Tetragonal Sc3RhCo2 from first principles

The starting structure is a calculated one from the Open Quantum Materials Database.

The geometry is from r2SCAN (our DFT code, 500 eV cutoff) under symmetry constraints. Single-point runs followed with N12 (VASP). Values from PBEsol (our DFT code) and the machine-learned potential MACE-MPA-0 follow a separate relaxation.

Computing times, on virtual CPUs of a shared AMD EPYC server
Method | k-points | One run
r2SCAN (our DFT code) | 12×12×4 | 60 s on 2 CPUs
r2SCAN (VASP) | 12×12×4 | not given
PBEsol (our DFT code) | 12×12×4 | 57 s on 1 CPU
N12 (VASP) | 12×12×4 | not given
r2SCAN (our DFT code, second run) | 12×12×4 | 73 s on 1 CPU
HSE06 (our DFT code) | 11×11×4 | 62 s on 12 CPUs
MACE-MPA-0 | n/a | under 1 s on 1 CPU
PBEsol+DMFT (w2dynamics) | 12×12×4 | not given
One run is the wall time to compute the 6-atom cell from scratch, at fixed geometry with those k-points, plus any analysis of its bands, orbitals and charges, which differs between methods. DMFT's k-points and times are for primitive cells, which can have fewer atoms, and one run covers its bands and all the iterations of its loop.

r2SCAN tends to overstate a metal's moments. N12 is a nonseparable gradient functional of the Minnesota family, fitted to molecules and solids. The density of states is a broadened average over interpolated bands, and can be 20% or more from the value at the Fermi level itself. Bulk Sc3RhCo2 was computed with parallel spins. At its relaxed geometry under PBEsol, one antiparallel start ends within 15 meV per magnetic atom, so the true order is left open. That test may not hold for r2SCAN, which finds much larger moments.

The crystal is tetragonal, P4/mmm (No. 123), with a = 3.157 Å, c = 9.533 Å. Its sites are Sc 1a (0, 0, 0), 2g (0, 0, 0.327); Co 2h (1/2, 1/2, 0.166); Rh 1d (1/2, 1/2, 1/2).

Property | Method and value
Formation energy (eV/atom) | r2SCAN gives −0.588, PBEsol gives −0.572, MACE-MPA-0 gives −0.572
Spin moment per atom (μB) | r2SCAN gives 0.09, PBEsol gives 0.06, N12 gives 0.00
Volume per atom (Å³) | r2SCAN gives 15.84, PBEsol gives 15.09, MACE-MPA-0 gives 15.79
Bulk modulus (GPa) | PBEsol gives 136, MACE-MPA-0 gives 127
Density of states at E_F (states/eV per atom) | r2SCAN gives 0.30, PBEsol gives 0.41, N12 gives 0.55
Shear modulus (GPa) | PBEsol gives 62, MACE-MPA-0 gives 60

It has no band gap in r2SCAN. It has none in HSE06 either. With 17×17×6 k-points in place of 12×12×4, r2SCAN gives a density of states at E_F of 0.34 states/eV per atom. Dynamical mean-field theory (PBEsol+DMFT in w2dynamics; U = 7.3 eV and J = 0.88 eV on Co d; U = 4.5 eV and J = 0.67 eV on Rh d) describes the paramagnet at 600 K. Such results depend on U and J. The paramagnet is a Fermi liquid. It has a mass enhancement of 1.5 and no large unscreened d moment.

At 0 K, PBEsol finds no imaginary vibration at the zone centre.